Trigonal YInGa2O6 from first principles

This crystal was built from LaAlO3 (R-3c) by replacing La by Y, then replacing 50% of the Y by In in an ordered pattern, then replacing Al by Ga.

Method
We optimised the atoms and lattice with plane-wave PBEsol in VASP, keeping the symmetry. We then ran the hybrid HSE06@PBE (GPAW) and r2SCAN (GPAW) on the result. For comparison we relaxed it with the machine-learned potential SevenNet-0.

Computing times, on virtual CPUs of a shared server
Method | k-points | One run
PBEsol (VASP) | 7×7×7 | not given
r2SCAN (GPAW) | 7×7×7 | 11 min on 2 CPUs
HSE06@PBE (GPAW) | 4×4×4 | 4.8 min on 4 CPUs
SevenNet-0 | n/a | under 1 s on 1 CPU
One run is the wall time to compute the 10-atom cell from scratch, at fixed geometry with those k-points, plus any analysis of its bands, orbitals and charges, which differs between methods.

A machine-learned potential finds that this structure, once disturbed, distorts and gains at least 51 meV per atom. In PBEsol, the valence edge lies off the points of symmetry and was only roughly located, which at times puts the hole mass 10% or more off.

Structure
The crystal is trigonal, R32 (No. 155, hexagonal axes), with a = 5.381 Å, c = 13.011 Å. Its sites are O 9d (0, 0.3889, 0), 9e (0, 0.5976, 1/2); Ga 6c (0, 0, 0.2476); In 3a (0, 0, 0); Y 3b (0, 0, 1/2). Y has 3 O at 2.17 Å; In has 3 O at 2.09 Å; Ga has 6 O at 1.95 to 2.00 Å.

Properties
Property | Method and value
Band gap (eV) | PBEsol gives 1.96, HSE06@PBE gives 3.54, r2SCAN gives 2.63
Formation energy (eV/atom) | PBEsol gives −2.237
Volume per atom (Å³) | PBEsol gives 10.88, SevenNet-0 gives 11.32
Harmonic-mean electron mass (m_e) | PBEsol gives 0.252
Harmonic-mean hole mass (m_e) | PBEsol gives 1.49

In PBEsol the gap is nearly direct; the valence edge is mainly O p; the conduction edge is mainly In s and O s.

Stability
At 0 K, SevenNet-0 finds it unstable, with imaginary vibration at the zone centre (down to 156i cm⁻¹).